Computed properties of Pb2TiVO6 (P4/mmm)

The starting structure is that of PbTiO3 (P4mm), with half of the Ti replaced by V in one ordered arrangement.

The geometry is from LDA (VASP, 520 eV cutoff) under symmetry constraints. Values from the machine-learned potential SevenNet-l3i5 follow a separate relaxation.

Computing times, on virtual CPUs of a shared server
Method | k-points | One run
LDA (VASP) | 8×4×8 | 2 min on 2 CPUs
LAK (VASP) | 8×4×8 | 3.5 min on 4 CPUs
SevenNet-l3i5 | n/a | 1.1 s on 1 CPU
One run is the wall time to compute the 10-atom cell from scratch, at fixed geometry with those k-points, plus any analysis of its bands, orbitals and charges, which differs between methods.

The density of states is a broadened average over interpolated bands, and can be 20% or more from the value at the Fermi level itself.

The crystal is tetragonal, P4/mmm (No. 123), with a = 3.850 Å, c = 7.717 Å. Its sites are O 2h (1/2, 1/2, 0.246), 2f (0, 1/2, 0), 2e (0, 1/2, 1/2); Ti 1d (1/2, 1/2, 1/2); V 1c (1/2, 1/2, 0); Pb 2g (0, 0, 0.250).

Property | LDA | SevenNet-l3i5
Formation energy (eV/atom) | −2.460 | n/a
Bulk modulus (GPa) | 213 | 163
Density of states within 0.4 eV of E_F (states/eV per atom) | 0.26 | n/a
Shear modulus (GPa) | 104 | 69

At 0 K, LDA finds no imaginary vibration at the zone centre, though SevenNet-l3i5 finds it unstable, with imaginary vibration at the zone centre (down to 190i cm⁻¹).